Relaxed structures from a DFT study of interstitial C in InSb (F-43m)

They can include metastable forms and reference structures, such as a clean host or a free molecule. Learned potentials proposed many of the starting structures, and made any amorphous part.

A periodic cell (CIn27Sb27, atomic moments summing to 1 μB), relaxed in r2SCAN+rVV10:
55
Lattice="9.7811 0 -9.7811 0 9.7811 -9.7811 9.7811 9.7811 0" pbc="T T T"
Sb 11.643 11.128 -18.145
Sb 17.967 17.971 -17.871
Sb 14.828 14.94 -17.775
In 9.968 12.821 -16.502
In 6.574 9.847 -16.24
Sb 11.405 14.59 -14.779
Sb 11.336 8.212 -14.729
Sb 14.666 11.375 -14.678
Sb 8.137 11.585 -14.672
Sb 17.927 14.609 -14.677
Sb 14.728 17.966 -14.63
In 13.053 6.682 -13.141
In 9.718 9.871 -13.102
In 13.029 13.038 -13.07
In 9.708 16.099 -13.11
In 16.302 16.24 -13.04
In 12.955 19.41 -13.028
In 6.296 12.828 -12.858
Sb 11.22 5.192 -11.592
Sb 8.101 8.204 -11.482
Sb 11.344 17.715 -11.472
Sb 14.673 8.205 -11.406
Sb 11.389 11.421 -11.431
Sb 17.968 11.376 -11.374
Sb 8.032 14.587 -11.421
Sb 14.684 14.612 -11.411
Sb 4.67 11.124 -11.18
In 9.796 19.413 -9.856
In 6.568 3.263 -9.752
In 13.021 4.171 -9.806
In 9.673 6.673 -9.752
In 13.045 9.845 -9.776
C 3.251 11.82 -9.787
In 9.746 13.039 -9.796
In 13.054 16.243 -9.771
In 6.523 9.643 -9.682
Sb 8.14 11.372 -8.16
Sb 8.266 4.836 -8.14
Sb 4.968 7.947 -8.071
Sb 11.414 8.204 -8.147
Sb 14.7 11.422 -8.125
Sb 11.407 14.616 -8.143
In 3.282 3.26 -6.481
In 3.364 9.646 -6.515
In 9.774 9.784 -6.488
In 6.494 12.985 -6.547
In 9.779 16.243 -6.522
In 6.608 6.341 -6.425
In 13.009 6.639 -6.421
Sb 8.165 8.111 -4.873
Sb 11.441 11.376 -4.86
Sb 4.878 4.844 -4.776
In 6.556 9.786 -3.261
In 9.801 12.985 -3.24
In 6.619 6.641 -0.029

A periodic cell (CIn64Sb64), relaxed in r2SCAN+rVV10:
129
Lattice="-13.0415 0 13.0415 0 13.0415 13.0415 -13.0415 13.0415 0" pbc="T T T"
In -12.99 13.035 0.051
C -10.323 11.72 2.71
In -3.243 0.027 3.252
In -6.506 9.701 3.364
Sb -11.157 11.142 4.613
Sb -4.838 4.841 4.878
Sb -8.095 8.003 4.946
Sb -14.598 14.653 4.87
In -12.775 12.963 6.278
In -6.528 0.017 6.512
In -9.678 9.702 6.534
In -16.28 9.831 6.525
In -6.557 13.031 6.486
In -16.245 16.26 6.521
In -6.47 6.388 6.572
In -3.264 9.785 6.552
Sb -14.586 11.509 8.034
Sb -11.449 8.195 8.107
Sb -17.938 14.684 8.147
Sb -11.388 14.665 8.088
Sb -14.662 17.941 8.142
Sb -8.166 4.84 8.201
Sb -4.89 8.121 8.152
Sb -8.138 11.408 8.156
In -9.785 6.601 9.706
In -13.07 9.843 9.736
In -13.047 16.264 9.735
In -9.791 0.026 9.797
In -16.314 6.557 9.768
In -19.556 9.829 9.8
In -6.492 9.784 9.777
In -16.317 13.028 9.761
In -9.777 13.062 9.759
In -19.567 16.26 9.838
In -16.294 19.556 9.789
In -9.814 19.576 9.76
In -13.048 22.85 9.82
Sb -11.46 5.019 11.307
Sb -14.702 8.225 11.38
Sb -8.16 8.182 11.389
Sb -11.421 11.441 11.387
Sb -4.865 11.42 11.399
Sb -14.691 14.668 11.391
Sb -8.135 14.673 11.394
Sb -17.942 17.94 11.419
Sb -11.411 17.89 11.367
Sb -14.659 21.175 11.424
Sb -18.043 11.508 11.491
Sb -21.217 14.653 11.485
In -9.752 3.475 12.89
In -13.067 6.596 13.015
In -6.516 6.571 13.025
In -16.345 9.844 13.014
In -9.788 9.818 13.019
In -6.504 13.041 13.026
In -13.05 13.06 13.032
In -16.349 16.264 13.034
In -9.771 16.296 13.023
In -13.065 19.47 13.017
In -6.529 19.553 13.024
In -9.812 22.708 12.992
In -16.264 22.849 13.035
In -19.8 12.964 13.299
Sb -24.7 15.141 14.43
Sb -14.776 5.022 14.624
Sb -17.973 8.195 14.635
Sb -11.448 21.107 14.632
Sb -11.428 8.202 14.655
Sb -14.695 11.441 14.662
Sb -8.156 11.437 14.66
Sb -17.994 14.663 14.692
Sb -11.421 14.691 14.66
Sb -4.876 14.68 14.652
Sb -14.717 17.89 14.669
Sb -8.147 17.924 14.661
Sb -21.191 18.005 14.665
Sb -17.928 21.239 14.652
Sb -14.642 24.458 14.695
Sb -21.459 11.147 14.923
In -23.014 13.806 16.113
In -13.198 3.478 16.337
In -16.377 6.601 16.3
In -9.795 6.584 16.289
In -13.064 9.818 16.296
In -6.516 9.821 16.294
In -16.325 13.062 16.307
In -9.792 13.064 16.291
In -13.062 16.295 16.308
In -6.512 16.297 16.288
In -19.539 16.392 16.295
In -9.79 19.541 16.293
In -16.324 19.575 16.268
In -13.093 22.705 16.267
Sb -14.692 8.182 17.924
Sb -17.926 11.408 17.946
Sb -11.422 11.437 17.927
Sb -14.688 14.673 17.947
Sb -8.157 14.686 17.924
Sb -11.422 17.921 17.931
Sb -24.459 18.006 17.935
Sb -17.933 17.991 17.942
Sb -21.199 21.243 17.925
Sb -14.725 21.163 17.947
Sb -17.922 24.484 17.925
Sb -21.174 14.804 17.952
In -13.057 6.572 19.569
In -9.788 9.821 19.568
In -13.058 13.041 19.578
In -16.321 16.325 19.552
In -9.795 16.296 19.568
In -22.827 16.394 19.588
In -19.561 19.634 19.562
In -13.058 19.551 19.552
Sb -17.975 14.688 21.149
Sb -14.683 11.42 21.218
Sb -11.431 14.681 21.204
Sb -14.694 17.942 21.195
Sb -21.18 17.994 21.193
Sb -24.471 21.241 21.198
Sb -17.925 21.26 21.196
Sb -21.198 24.485 21.202
In -16.328 13.086 22.798
In -19.572 16.326 22.804
In -13.075 16.306 22.829
Sb -17.927 17.942 24.43
Sb -21.176 21.165 24.399
Sb -14.663 14.64 24.461
Sb -24.428 24.458 24.483
In -16.294 16.306 26.051

A periodic cell (CIn64Sb64, charge +1, atomic moments summing to 0.5 μB), relaxed in r2SCAN+rVV10:
129
Lattice="-13.0415 0 13.0415 0 13.0415 13.0415 -13.0415 13.0415 0" pbc="T T T"
In -13.039 13.03 0.007
In -3.259 0.015 3.242
C -9.839 11.869 3.213
In -6.492 9.651 3.38
Sb -11.189 11.086 4.645
Sb -14.612 14.659 4.838
Sb -4.844 4.837 4.861
Sb -8.102 7.97 4.94
In -12.811 12.985 6.263
In -16.29 9.847 6.522
In -3.277 9.777 6.543
In -6.529 13.024 6.521
In -16.255 16.257 6.504
In -6.462 6.368 6.579
In -9.663 9.646 6.556
Sb -14.593 11.519 8.034
Sb -4.895 8.113 8.147
Sb -11.461 8.182 8.128
Sb -8.149 11.402 8.148
Sb -11.381 14.644 8.073
Sb -17.951 14.689 8.135
Sb -14.668 17.929 8.127
Sb -8.182 4.839 8.196
In -9.789 6.588 9.727
In -13.077 9.857 9.737
In -13.056 16.241 9.708
In -16.318 6.566 9.769
In -19.566 9.848 9.797
In -6.498 9.775 9.769
In -0.029 9.777 9.795
In -16.33 13.053 9.762
In -9.778 13.051 9.766
In -19.583 16.258 9.829
In -16.306 19.532 9.779
In -9.818 19.602 9.793
Sb -11.466 5.011 11.333
Sb -11.411 17.859 11.342
Sb -14.713 8.239 11.375
Sb -8.163 8.183 11.39
Sb -11.425 11.439 11.391
Sb -4.872 11.411 11.391
Sb -14.694 14.67 11.393
Sb -8.133 14.663 11.391
Sb -17.959 17.929 11.415
Sb -14.674 21.153 11.411
Sb -18.059 11.522 11.498
Sb -21.25 14.659 11.47
In -9.774 3.455 12.921
In -13.077 6.615 13.009
In -6.524 6.566 13.019
In -9.792 9.815 13.021
In -3.246 9.779 13.018
In -16.352 9.859 13.009
In -6.508 13.029 13.022
In -13.056 13.059 13.031
In -16.382 16.24 13.03
In -9.78 16.277 13.017
In -13.114 19.393 12.974
In -6.543 19.559 13.028
In -9.911 22.672 12.985
In -19.836 12.986 13.278
Sb -24.64 15.016 14.484
Sb -14.752 5.011 14.619
Sb -17.959 8.185 14.625
Sb -4.883 14.672 14.642
Sb -8.149 17.905 14.647
Sb -11.479 21.006 14.607
Sb -11.429 8.199 14.655
Sb -14.696 11.438 14.661
Sb -8.159 11.431 14.657
Sb -18.019 14.642 14.703
Sb -11.423 14.679 14.661
Sb -14.747 17.858 14.675
Sb -21.198 18.006 14.665
Sb -17.936 21.225 14.656
Sb -14.668 24.449 14.669
Sb -21.451 11.089 14.9
In -13.099 22.668 16.181
In -13.163 3.453 16.311
In -16.36 6.588 16.295
In -9.792 6.59 16.293
In -13.064 9.814 16.293
In -6.524 9.812 16.29
In -16.325 13.051 16.306
In -9.794 13.052 16.291
In -22.849 13.994 16.281
In -13.069 16.278 16.304
In -6.517 16.285 16.282
In -19.475 16.464 16.28
In -9.79 19.497 16.294
In -16.294 19.6 16.271
Sb -14.696 8.184 17.92
Sb -17.942 11.406 17.937
Sb -11.428 11.431 17.925
Sb -14.697 14.664 17.948
Sb -8.168 14.685 17.917
Sb -11.438 17.907 17.934
Sb -24.461 18.006 17.927
Sb -21.198 21.239 17.93
Sb -14.7 21.2 17.946
Sb -17.937 24.483 17.919
Sb -17.884 18.026 17.966
Sb -21.041 14.969 18.09
In -6.54 13.062 19.546
In -13.059 19.556 19.546
In -13.068 6.565 19.559
In -9.797 9.814 19.562
In -13.066 13.03 19.573
In -16.309 16.317 19.567
In -9.804 16.287 19.566
In -19.558 19.639 19.571
In -22.85 16.467 19.655
Sb -14.695 11.412 21.21
Sb -17.949 14.684 21.182
Sb -11.446 14.673 21.197
Sb -21.163 18.029 21.245
Sb -14.693 17.955 21.198
Sb -24.472 21.225 21.188
Sb -17.928 21.273 21.202
Sb -21.209 24.485 21.19
In -16.305 13.075 22.823
In -9.807 13.058 22.823
In -19.562 16.32 22.82
In -13.062 16.322 22.817
Sb -17.933 17.958 24.435
Sb -21.184 21.202 24.429
Sb -14.666 14.685 24.463
Sb -24.464 24.45 24.455
In -16.312 16.325 26.065

A periodic cell (CIn27Sb27), relaxed in r2SCAN+rVV10:
55
Lattice="9.7811 0 -9.7811 0 9.7811 -9.7811 9.7811 9.7811 0" pbc="T T T"
Sb 11.464 11.418 -17.951
Sb 17.841 18.065 -17.988
Sb 14.676 14.691 -17.925
In 9.851 13.042 -16.293
In 13.098 16.343 -16.255
In 19.342 16.42 -16.255
Sb 8.098 11.422 -14.78
Sb 11.362 8.149 -14.69
Sb 14.646 11.412 -14.699
Sb 11.406 14.735 -14.67
Sb 14.837 17.897 -14.666
Sb 17.866 14.65 -14.612
In 13.064 6.582 -13.06
In 9.639 9.738 -13.117
In 12.896 12.944 -13.121
In 13.126 19.491 -13.095
In 16.246 9.902 -12.943
In 16.162 16.045 -12.815
Sb 18.411 11.213 -11.695
Sb 11.268 11.348 -11.472
Sb 4.896 11.407 -11.456
Sb 11.525 17.811 -11.462
Sb 11.466 4.925 -11.428
Sb 8.083 8.077 -11.439
Sb 14.648 8.197 -11.381
Sb 8.101 14.672 -11.444
Sb 14.446 14.267 -11.185
C 15.062 12.384 -10.306
In 7.348 3.106 -9.938
In 16.294 6.531 -9.793
In 9.827 6.561 -9.814
In 0.194 9.643 -9.773
In 6.48 9.737 -9.815
In 12.867 9.714 -9.821
In 9.712 13.012 -9.813
In 3.305 13.053 -9.807
In 12.974 16.177 -9.695
Sb 14.345 11.646 -8.445
Sb 4.847 8.109 -8.184
Sb 8.103 11.371 -8.175
Sb 8.258 4.967 -8.111
Sb 11.375 8.118 -8.08
Sb 11.147 14.752 -8.112
In 16.11 10.017 -6.731
In 12.92 13.199 -6.589
In 6.498 6.541 -6.524
In 3.256 9.745 -6.527
In 9.721 9.774 -6.5
In 6.521 13.03 -6.535
Sb 11.534 11.352 -5.002
Sb 4.857 4.911 -4.921
Sb 8.067 8.197 -4.854
In 0.236 3.331 -3.458
In 6.506 3.258 -3.327
In 9.72 6.544 -3.275

A periodic cell (CIn27Sb27, charge +1, atomic moments summing to 0.5 μB), relaxed in r2SCAN+rVV10:
55
Lattice="9.7811 0 -9.7811 0 9.7811 -9.7811 9.7811 9.7811 0" pbc="T T T"
In 16.328 16.321 -19.49
Sb 11.493 11.313 -18.011
Sb 14.705 14.655 -17.903
Sb 17.954 17.958 -17.883
In 10.056 13.001 -16.361
In 13.071 9.784 -16.261
In 13.101 16.307 -16.28
Sb 7.961 11.735 -14.866
Sb 11.408 8.163 -14.66
Sb 14.711 11.399 -14.652
Sb 17.948 14.675 -14.657
Sb 14.712 17.949 -14.66
Sb 11.497 14.663 -14.641
In 9.696 9.891 -13.13
In 9.761 16.219 -13.07
In 13.023 19.521 -13.055
In 6.529 6.515 -13.032
In 16.331 9.812 -12.98
In 13.099 13.016 -13.002
In 6.488 13.023 -12.759
Sb 11.388 17.872 -11.455
Sb 11.428 4.874 -11.4
Sb 14.714 8.109 -11.412
Sb 8.161 8.158 -11.428
Sb 11.392 11.4 -11.444
Sb 17.964 11.438 -11.367
Sb 14.709 14.664 -11.389
Sb 4.832 11.319 -11.342
Sb 8.197 14.68 -11.308
In 12.967 9.687 -9.854
In 9.764 6.504 -9.758
In 6.57 9.783 -9.757
In 3.298 13.051 -9.758
In 13.023 16.267 -9.812
In 9.78 19.504 -9.811
In 9.844 13.016 -9.731
In 16.274 12.998 -9.744
Sb 4.822 8.202 -8.227
Sb 14.585 11.332 -8.234
Sb 11.405 8.096 -8.119
Sb 8.188 11.398 -8.124
Sb 11.443 14.676 -8.116
Sb 7.997 4.719 -7.856
In 16.261 9.821 -6.558
In 0.017 6.518 -6.504
In 6.516 6.814 -6.529
In 9.85 9.805 -6.498
In 6.561 13.028 -6.499
In 13.084 13.01 -6.549
C 7.071 3.872 -5.98
Sb 5.191 4.726 -5.042
Sb 11.455 11.444 -4.867
Sb 8.218 8.219 -4.827
In 0.009 3.262 -3.252
In 3.298 6.512 -3.271

A periodic cell (CIn27Sb27, charge +1, atomic moments summing to 0.5 μB), relaxed in r2SCAN+rVV10:
55
Lattice="9.7811 0 -9.7811 0 9.7811 -9.7811 9.7811 9.7811 0" pbc="T T T"
In 13.126 13.107 -19.528
Sb 17.877 17.986 -18.043
Sb 11.478 11.499 -17.891
Sb 14.839 14.689 -17.946
In 13.144 16.282 -16.36
In 16.229 12.847 -16.108
Sb 11.202 8.105 -14.773
Sb 11.514 14.619 -14.752
Sb 8.101 11.452 -14.726
Sb 17.884 14.629 -14.668
Sb 14.685 17.954 -14.702
Sb 14.416 11.152 -14.451
C 15.176 9.637 -13.168
In 9.675 9.778 -13.09
In 16.269 16.296 -13.064
In 9.967 16.215 -13.049
In 12.907 13.01 -12.942
Sb 14.301 8.399 -11.706
Sb 14.64 14.649 -11.455
Sb 8.08 14.804 -11.499
Sb 11.47 4.95 -11.362
Sb 8.099 8.143 -11.428
Sb 4.902 11.454 -11.419
Sb 11.139 11.493 -11.396
Sb 11.479 17.95 -11.427
Sb 18.223 11.627 -11.25
In 16.168 6.775 -10.026
In 9.752 6.555 -9.798
In 6.493 9.788 -9.797
In 12.874 9.951 -9.834
In 16.268 13.078 -9.793
In 13.046 16.274 -9.795
In 0.153 9.782 -9.704
In 9.561 13.16 -9.746
Sb 8.118 4.935 -8.165
Sb 11.504 8.117 -8.23
Sb 4.862 8.156 -8.168
Sb 14.646 11.416 -8.217
Sb 11.361 14.673 -8.194
Sb 8.089 11.385 -8.108
In 9.958 9.841 -6.665
In 3.133 9.676 -6.56
In 16.283 9.806 -6.573
In 13.052 13.078 -6.592
In 9.613 16.243 -6.644
In 9.748 3.302 -6.543
In 6.503 6.591 -6.509
Sb 8.509 8.01 -5.096
Sb 4.87 4.928 -4.938
Sb 11.473 11.449 -4.925
In 3.101 6.491 -3.428
In 3.305 0.034 -3.282
In 6.501 3.302 -3.295
In 0.145 3.386 -3.311
In 7.529 9.784 -3.253

A periodic cell (CIn27Sb27, charge +1, net moment 1 μB), relaxed in HSE06:
55
Lattice="9.7811 0 -9.7811 0 9.7811 -9.7811 9.7811 9.7811 0" pbc="T T T"
Sb 11.649 11.047 -18.178
Sb 17.968 17.973 -17.869
Sb 14.842 14.924 -17.759
In 9.989 12.911 -16.513
In 6.559 9.847 -16.259
Sb 11.443 14.591 -14.753
Sb 11.347 8.231 -14.725
Sb 14.69 11.382 -14.668
Sb 8.136 11.559 -14.677
Sb 17.945 14.662 -14.656
Sb 14.727 17.979 -14.628
In 13.061 6.686 -13.141
In 9.735 9.876 -13.085
In 9.692 16.082 -13.126
In 13.051 13.019 -13.048
In 16.299 16.268 -13.026
In 6.288 12.913 -12.831
Sb 11.239 5.205 -11.584
Sb 8.095 8.232 -11.47
Sb 11.332 17.696 -11.485
Sb 14.679 8.196 -11.404
Sb 11.403 11.418 -11.418
Sb 17.957 11.392 -11.405
Sb 8.06 14.587 -11.384
Sb 14.687 14.626 -11.414
Sb 4.627 11.05 -11.165
In 9.749 19.391 -9.914
In 6.543 3.244 -9.772
In 13.03 4.172 -9.786
In 16.388 6.637 -9.798
In 9.68 6.683 -9.763
In 13.046 9.826 -9.775
C 3.197 11.822 -9.83
In 9.767 13.019 -9.775
In 13.044 16.236 -9.78
In 6.536 9.641 -9.626
Sb 8.243 4.831 -8.18
Sb 4.968 7.918 -8.073
Sb 11.416 8.196 -8.145
Sb 8.146 11.386 -8.133
Sb 14.687 11.42 -8.134
Sb 11.403 14.627 -8.142
In 3.265 3.246 -6.504
In 3.418 9.635 -6.497
In 9.77 9.766 -6.491
In 6.536 13.007 -6.499
In 9.796 16.264 -6.521
In 6.621 6.322 -6.424
In 13.024 6.641 -6.433
Sb 8.161 8.097 -4.879
Sb 11.409 11.394 -4.876
Sb 4.856 4.837 -4.806
In 12.893 9.616 -3.292
In 6.557 9.768 -3.263
In 0.021 3.235 -3.239

A periodic cell (CIn27Sb27, charge +4), relaxed in HSE06:
55
Lattice="9.7811 0 -9.7811 0 9.7811 -9.7811 9.7811 9.7811 0" pbc="T T T"
Sb 11.527 11.383 -17.958
Sb 14.702 14.6 -18.012
Sb 17.917 17.844 -17.908
In 16.218 13.054 -16.232
Sb 11.437 8.101 -14.678
Sb 14.65 11.34 -14.662
Sb 18.005 14.602 -14.731
Sb 8.302 11.518 -14.587
Sb 11.761 14.838 -14.366
Sb 14.358 17.492 -14.421
C 13.451 15.831 -13.515
In 9.817 9.684 -13.062
In 6.83 6.529 -13.043
In 12.914 12.639 -12.921
Sb 14.33 14.874 -11.841
Sb 11.441 4.851 -11.45
Sb 4.96 11.384 -11.467
Sb 17.939 11.389 -11.534
Sb 14.669 8.095 -11.435
Sb 8.193 14.656 -11.405
Sb 8.17 8.218 -11.34
Sb 11.315 18.048 -11.306
Sb 11.269 11.25 -11.249
In 9.851 6.518 -9.886
In 3.171 6.617 -9.757
In 13.083 9.685 -9.796
In 9.666 0.099 -9.679
In 6.503 9.821 -9.728
In 9.717 13.026 -9.707
In 6.825 3.093 -9.618
Sb 4.909 8.128 -8.171
Sb 11.291 8.233 -8.205
Sb 14.625 11.454 -8.216
Sb 11.435 14.638 -8.19
Sb 8.204 5.04 -8.147
Sb 8.074 11.449 -8.086
In 12.999 6.543 -6.885
In 6.883 0.368 -6.798
In 9.78 3.193 -6.729
In 3.281 3.311 -6.507
In 0.075 6.488 -6.529
In 6.494 6.557 -6.477
In 3.28 9.7 -6.511
In 9.714 9.834 -6.499
Sb 11.457 11.388 -4.955
Sb 4.915 4.89 -4.898
Sb 8.176 8.137 -4.891
In 0.082 3.235 -3.308
In 6.532 3.318 -3.259
In 3.271 6.478 -3.278
In 6.489 9.701 -3.281
In 3.162 0.065 -3.163
In 9.768 6.616 -3.155
In 3.302 3.222 -0.1
In 6.517 6.496 -0.054

A periodic cell (CIn27Sb27, charge -4), relaxed in HSE06:
55
Lattice="9.7811 0 -9.7811 0 9.7811 -9.7811 9.7811 9.7811 0" pbc="T T T"
In 10.02 10.236 -19.212
Sb 15.031 14.945 -18.092
Sb 18.102 18.122 -17.82
Sb 12.388 12.795 -17.558
C 10.929 11.205 -17.468
In 12.205 9.634 -16.629
In 9.557 12.461 -16.329
In 19.51 16.247 -16.199
In 16.118 19.368 -16.212
Sb 14.149 11.613 -15.337
Sb 14.401 17.591 -14.82
Sb 17.899 14.546 -14.62
Sb 11.018 14.557 -14.636
Sb 11.31 8.088 -14.499
Sb 7.946 11.199 -14.492
In 16.031 10.171 -13.397
In 12.954 13.101 -13.197
In 16.207 16.245 -13.073
In 13.068 19.42 -13.076
In 9.68 9.663 -12.855
Sb 5.121 11.24 -11.572
Sb 11.605 4.847 -11.481
Sb 14.784 8.311 -11.514
Sb 17.981 11.306 -11.384
Sb 11.446 11.387 -11.43
Sb 14.62 14.593 -11.399
Sb 8.126 7.924 -11.304
Sb 8.213 14.731 -11.349
Sb 11.41 18.096 -11.203
In 3.881 13.233 -10.141
In 16.564 6.878 -9.859
In 6.632 3.269 -9.8
In 9.877 6.289 -9.786
In 13.078 9.739 -9.781
In 9.862 13.035 -9.759
In 3.376 6.615 -9.713
In 6.529 9.628 -9.715
Sb 11.418 8.066 -8.187
Sb 8.235 11.336 -8.181
Sb 14.716 11.395 -8.14
Sb 11.447 14.722 -8.107
Sb 8.307 4.742 -8.047
Sb 4.777 8.354 -7.944
In 12.681 5.918 -6.833
In 6.568 6.543 -6.675
In 6.547 13.04 -6.67
In 3.29 3.245 -6.494
In 9.787 9.659 -6.486
Sb 4.95 4.947 -4.932
Sb 11.442 11.345 -4.891
Sb 8.052 8.204 -4.832
In 6.561 3.367 -3.258
In 3.37 6.575 -3.26
In 0.056 3.189 -3.18
In 9.777 6.681 -3.159

A periodic cell (CIn27Sb27, charge -3, net moment 1 μB), relaxed in HSE06:
55
Lattice="9.7811 0 -9.7811 0 9.7811 -9.7811 9.7811 9.7811 0" pbc="T T T"
In 10.032 10.189 -19.14
Sb 15.023 14.887 -18.121
Sb 18.071 18.098 -17.84
Sb 12.484 12.76 -17.565
C 10.971 11.193 -17.455
In 12.382 9.817 -16.505
In 9.633 12.516 -16.348
In 19.496 16.236 -16.244
In 16.126 19.361 -16.208
Sb 14.451 11.386 -14.936
Sb 14.377 17.591 -14.852
Sb 17.862 14.575 -14.659
Sb 11.3 8.105 -14.579
Sb 11.111 14.525 -14.641
Sb 7.978 11.214 -14.547
In 16.234 9.982 -13.163
In 12.995 13.048 -13.142
In 16.189 16.276 -13.094
In 13.073 19.42 -13.098
In 9.678 9.668 -12.893
In 9.834 16.413 -12.942
Sb 11.511 4.958 -11.564
Sb 5.033 11.308 -11.579
Sb 14.742 8.248 -11.463
Sb 11.417 11.374 -11.428
Sb 14.616 14.617 -11.404
Sb 8.208 14.72 -11.387
Sb 8.067 7.983 -11.325
Sb 18.026 11.389 -11.332
Sb 11.397 18.115 -11.223
In 6.577 3.288 -9.778
In 9.821 6.364 -9.787
In 3.308 6.584 -9.758
In 13.05 9.756 -9.769
In 9.824 13.03 -9.777
In 6.475 9.71 -9.738
Sb 11.409 8.073 -8.18
Sb 8.191 11.355 -8.179
Sb 8.269 4.77 -8.056
Sb 14.709 11.381 -8.135
Sb 11.428 14.693 -8.131
Sb 4.741 8.311 -8.021
In 12.696 5.899 -6.885
In 6.533 6.557 -6.629
In 6.48 13.006 -6.631
In 3.277 3.238 -6.513
In 9.788 9.706 -6.513
Sb 4.937 4.92 -4.938
Sb 11.432 11.361 -4.892
Sb 8.116 8.167 -4.847
In 6.571 3.328 -3.277
In 3.354 6.606 -3.337
In 0.028 3.236 -3.244
In 3.709 3.529 -0.434
In 6.784 6.816 -0.077

A periodic cell (CIn27Sb27, charge -1, net moment 1 μB), relaxed in HSE06:
55
Lattice="9.7811 0 -9.7811 0 9.7811 -9.7811 9.7811 9.7811 0" pbc="T T T"
In 13.069 13.024 -19.498
Sb 11.324 11.427 -17.956
Sb 17.93 17.927 -17.934
Sb 14.666 14.679 -17.827
In 13.024 9.833 -16.362
In 16.111 19.286 -16.209
In 15.577 13.95 -15.208
Sb 18.396 14.402 -15.065
Sb 11.459 8.149 -14.708
Sb 8.029 11.309 -14.736
Sb 11.26 14.617 -14.748
Sb 14.509 11.425 -14.553
Sb 14.631 17.426 -14.418
C 15.209 15.449 -13.529
In 7.478 6.354 -13.199
In 9.761 9.771 -13.122
In 16.277 9.792 -13.048
In 12.652 12.859 -12.998
In 6.488 12.981 -13.05
In 13.111 19.377 -12.98
Sb 14.333 14.707 -11.728
Sb 17.886 11.539 -11.518
Sb 11.484 4.883 -11.406
Sb 14.691 8.144 -11.381
Sb 8.217 8.229 -11.352
Sb 4.879 11.36 -11.38
Sb 8.111 14.623 -11.416
Sb 11.224 17.976 -11.443
Sb 11.215 11.279 -11.272
In 16.124 13.213 -10.018
In 13.014 16.439 -9.918
In 9.85 6.535 -9.781
In 19.41 9.877 -9.82
In 13.093 9.82 -9.741
In 6.624 9.924 -9.652
In 9.636 12.985 -9.663
In 6.526 16.26 -9.746
Sb 8.068 4.916 -8.281
Sb 11.567 14.607 -8.328
Sb 4.883 8.201 -8.21
Sb 14.818 11.421 -8.192
Sb 11.364 8.253 -8.147
Sb 7.918 11.693 -7.878
In 0.248 6.565 -6.773
In 9.592 3.233 -6.587
In 6.493 6.539 -6.573
In 12.89 6.545 -6.587
In 9.676 9.917 -6.605
In 13.112 12.977 -6.582
Sb 4.905 4.871 -4.925
Sb 8.109 8.196 -4.949
Sb 11.584 11.24 -4.938
In 0.236 3.137 -3.304
In 3.313 6.522 -3.277
In 9.682 6.489 -3.32

A periodic cell (CIn27Sb27, charge +3, net moment 1 μB), relaxed in HSE06:
55
Lattice="9.7811 0 -9.7811 0 9.7811 -9.7811 9.7811 9.7811 0" pbc="T T T"
Sb 14.699 14.639 -18.025
Sb 11.455 11.419 -17.908
Sb 17.923 17.84 -17.921
In 16.239 13.063 -16.285
In 9.877 13.048 -16.245
Sb 11.434 8.108 -14.692
Sb 14.671 11.348 -14.704
Sb 18.005 14.612 -14.746
Sb 8.211 11.423 -14.606
Sb 14.408 17.583 -14.461
Sb 11.792 14.937 -14.443
C 13.468 15.936 -13.502
In 6.83 6.563 -13.068
In 9.808 9.694 -13.064
In 12.942 12.734 -13.018
Sb 14.377 14.923 -11.891
Sb 17.922 11.394 -11.492
Sb 8.188 14.645 -11.452
Sb 11.447 4.856 -11.442
Sb 14.678 8.098 -11.449
Sb 4.918 11.385 -11.435
Sb 8.195 8.207 -11.328
Sb 11.308 11.309 -11.338
Sb 11.299 18.031 -11.324
In 9.819 6.467 -9.853
In 13.07 9.724 -9.852
In 3.187 6.623 -9.783
In 3.269 12.999 -9.826
In 9.743 13.038 -9.757
In 9.686 0.093 -9.668
In 6.504 9.811 -9.741
In 6.865 2.976 -9.441
Sb 11.292 8.25 -8.264
Sb 4.914 8.121 -8.169
Sb 11.459 14.63 -8.211
Sb 8.245 4.954 -8.071
Sb 14.617 11.351 -8.131
Sb 8.1 11.454 -8.126
In 12.993 6.588 -6.874
In 6.699 0.113 -6.605
In 0.081 6.482 -6.556
In 3.275 3.288 -6.506
In 6.503 6.52 -6.499
In 3.264 9.722 -6.546
In 9.729 9.827 -6.524
Sb 4.914 4.872 -4.894
Sb 8.162 8.145 -4.916
Sb 11.424 11.4 -4.936
In 0.05 3.254 -3.281
In 6.518 3.26 -3.259
In 3.27 6.486 -3.292
In 6.496 9.722 -3.285
In 3.153 0.059 -3.17
In 9.768 6.607 -3.203
In 6.544 6.492 -0.072

A periodic cell (CIn27Sb27, net moment 2 μB), relaxed in HSE06:
55
Lattice="9.7811 0 -9.7811 0 9.7811 -9.7811 9.7811 9.7811 0" pbc="T T T"
Sb 14.749 14.504 -17.967
Sb 11.408 11.332 -17.937
Sb 17.938 17.881 -17.937
In 9.786 12.985 -16.331
In 13.25 15.902 -16.086
Sb 11.419 8.095 -14.661
Sb 14.682 11.336 -14.662
Sb 17.901 14.616 -14.732
C 14.628 16.835 -14.673
Sb 8.217 11.414 -14.615
Sb 11.371 14.495 -14.595
In 16.084 16.15 -13.249
In 9.746 9.656 -13.007
In 13.01 12.873 -12.972
In 6.537 13.035 -13.025
In 19.488 13.094 -13.024
In 9.792 16.24 -13.039
Sb 8.033 7.973 -11.527
Sb 11.4 4.869 -11.39
Sb 14.687 8.099 -11.391
Sb 17.938 11.379 -11.411
Sb 8.192 14.616 -11.375
Sb 14.616 14.602 -11.434
Sb 11.423 17.885 -11.421
Sb 11.402 11.236 -11.345
Sb 4.946 11.423 -11.34
In 6.552 9.659 -9.816
In 9.799 12.933 -9.764
In 3.229 12.994 -9.77
In 16.324 13.081 -9.847
In 6.526 16.238 -9.775
In 13.055 16.257 -9.778
In 9.779 19.496 -9.8
In 9.813 6.551 -9.748
In 13.067 9.655 -9.676
Sb 8.174 4.865 -8.161
Sb 8.216 11.239 -8.16
Sb 14.667 11.496 -8.249
Sb 11.395 14.637 -8.17
Sb 4.901 8.094 -8.145
Sb 11.59 7.951 -7.971
In 6.704 0.245 -6.716
In 6.59 12.874 -6.551
In 3.265 3.261 -6.521
In 6.545 6.473 -6.515
In 3.269 9.721 -6.513
In 9.887 9.656 -6.498
In 9.79 16.258 -6.511
Sb 14.284 9.034 -5.285
Sb 4.903 4.864 -4.88
Sb 8.173 8.098 -4.879
Sb 11.306 11.508 -4.902
In 3.268 6.474 -3.237
In 6.539 9.726 -3.245
In 3.072 0.264 -3.093
